Relaxed structures: Pb4C3Ge

Hydrostatic pressure was applied to Pb4C3Ge. The atoms and the lattice relaxed at each pressure.

Pb4C3Ge (P-4m2), relaxed in PBE (our DFT code):
{"group": "P-4m2", "cell": {"a": 3.896, "c": 11.887}, "sites": [["C", "1b", 0.5, 0.5, 0], ["C", "2e", 0, 0, 0.2231], ["Ge", "1c", 0.5, 0.5, 0.5], ["Pb", "2g", 0, 0.5, 0.334], ["Pb", "2g", 0, 0.5, 0.8897]]}

Pb4C3Ge (P-4m2), relaxed in LDA (CP2K):
{"group": "P-4m2", "cell": {"a": 3.794, "c": 11.0}, "sites": [["C", "1b", 0.5, 0.5, 0], ["C", "2e", 0, 0, 0.2265], ["Ge", "1c", 0.5, 0.5, 0.5], ["Pb", "2g", 0, 0.5, 0.3411], ["Pb", "2g", 0, 0.5, 0.8872]]}

Pb4C3Ge (P-4m2), at 2 GPa, relaxed in r2SCAN (our DFT code):
{"group": "P-4m2", "cell": {"a": 3.839, "c": 11.53}, "sites": [["C", "1b", 0.5, 0.5, 0], ["C", "2e", 0, 0, 0.225], ["Ge", "1c", 0.5, 0.5, 0.5], ["Pb", "2g", 0, 0.5, 0.3369], ["Pb", "2g", 0, 0.5, 0.8888]]}

Pb4C3Ge (P-4m2), at 2 GPa, relaxed in PBEsol (VASP):
{"group": "P-4m2", "cell": {"a": 3.802, "c": 11.568}, "sites": [["C", "1b", 0.5, 0.5, 0], ["C", "2e", 0, 0, 0.224], ["Ge", "1c", 0.5, 0.5, 0.5], ["Pb", "2g", 0, 0.5, 0.3354], ["Pb", "2g", 0, 0.5, 0.8891]]}

Pb4C3Ge (P-4m2), at 2 GPa, relaxed in PBE (our DFT code):
{"group": "P-4m2", "cell": {"a": 3.857, "c": 11.761}, "sites": [["C", "1b", 0.5, 0.5, 0], ["C", "2e", 0, 0, 0.2236], ["Ge", "1c", 0.5, 0.5, 0.5], ["Pb", "2g", 0, 0.5, 0.3348], ["Pb", "2g", 0, 0.5, 0.8894]]}

Pb4C3Ge (P-4m2), at 2 GPa, relaxed in LDA (CP2K):
{"group": "P-4m2", "cell": {"a": 3.773, "c": 10.856}, "sites": [["C", "1b", 0.5, 0.5, 0], ["C", "2e", 0, 0, 0.227], ["Ge", "1c", 0.5, 0.5, 0.5], ["Pb", "2g", 0, 0.5, 0.3423], ["Pb", "2g", 0, 0.5, 0.8868]]}

Pb4C3Ge (P-4m2), at 4 GPa, relaxed in r2SCAN (our DFT code):
{"group": "P-4m2", "cell": {"a": 3.811, "c": 11.428}, "sites": [["C", "1b", 0.5, 0.5, 0], ["C", "2e", 0, 0, 0.2253], ["Ge", "1c", 0.5, 0.5, 0.5], ["Pb", "2g", 0, 0.5, 0.3375], ["Pb", "2g", 0, 0.5, 0.8885]]}

Pb4C3Ge (P-4m2), at 4 GPa, relaxed in PBEsol (VASP):
{"group": "P-4m2", "cell": {"a": 3.772, "c": 11.482}, "sites": [["C", "1b", 0.5, 0.5, 0], ["C", "2e", 0, 0, 0.2243], ["Ge", "1c", 0.5, 0.5, 0.5], ["Pb", "2g", 0, 0.5, 0.3358], ["Pb", "2g", 0, 0.5, 0.8889]]}

Pb4C3Ge (P-4m2), at 4 GPa, relaxed in PBE (our DFT code):
{"group": "P-4m2", "cell": {"a": 3.823, "c": 11.657}, "sites": [["C", "1b", 0.5, 0.5, 0], ["C", "2e", 0, 0, 0.224], ["Ge", "1c", 0.5, 0.5, 0.5], ["Pb", "2g", 0, 0.5, 0.3354], ["Pb", "2g", 0, 0.5, 0.8892]]}

Pb4C3Ge (P-4m2), at 4 GPa, relaxed in LDA (CP2K):
{"group": "P-4m2", "cell": {"a": 3.752, "c": 10.751}, "sites": [["C", "1b", 0.5, 0.5, 0], ["C", "2e", 0, 0, 0.2273], ["Ge", "1c", 0.5, 0.5, 0.5], ["Pb", "2g", 0, 0.5, 0.3429], ["Pb", "2g", 0, 0.5, 0.8866]]}

Pb4C3Ge (P-4m2), at 6 GPa, relaxed in r2SCAN (our DFT code):
{"group": "P-4m2", "cell": {"a": 3.787, "c": 11.326}, "sites": [["C", "1b", 0.5, 0.5, 0], ["C", "2e", 0, 0, 0.2256], ["Ge", "1c", 0.5, 0.5, 0.5], ["Pb", "2g", 0, 0.5, 0.338], ["Pb", "2g", 0, 0.5, 0.8883]]}

Pb4C3Ge (P-4m2), at 6 GPa, relaxed in PBEsol (VASP):
{"group": "P-4m2", "cell": {"a": 3.745, "c": 11.407}, "sites": [["C", "1b", 0.5, 0.5, 0], ["C", "2e", 0, 0, 0.2246], ["Ge", "1c", 0.5, 0.5, 0.5], ["Pb", "2g", 0, 0.5, 0.3362], ["Pb", "2g", 0, 0.5, 0.8887]]}

Pb4C3Ge (P-4m2), at 6 GPa, relaxed in PBE (our DFT code):
{"group": "P-4m2", "cell": {"a": 3.793, "c": 11.569}, "sites": [["C", "1b", 0.5, 0.5, 0], ["C", "2e", 0, 0, 0.2243], ["Ge", "1c", 0.5, 0.5, 0.5], ["Pb", "2g", 0, 0.5, 0.3358], ["Pb", "2g", 0, 0.5, 0.8889]]}

Pb4C3Ge (P-4m2), at 6 GPa, relaxed in LDA (CP2K):
{"group": "P-4m2", "cell": {"a": 3.731, "c": 10.671}, "sites": [["C", "1b", 0.5, 0.5, 0], ["C", "2e", 0, 0, 0.2274], ["Ge", "1c", 0.5, 0.5, 0.5], ["Pb", "2g", 0, 0.5, 0.3432], ["Pb", "2g", 0, 0.5, 0.8865]]}
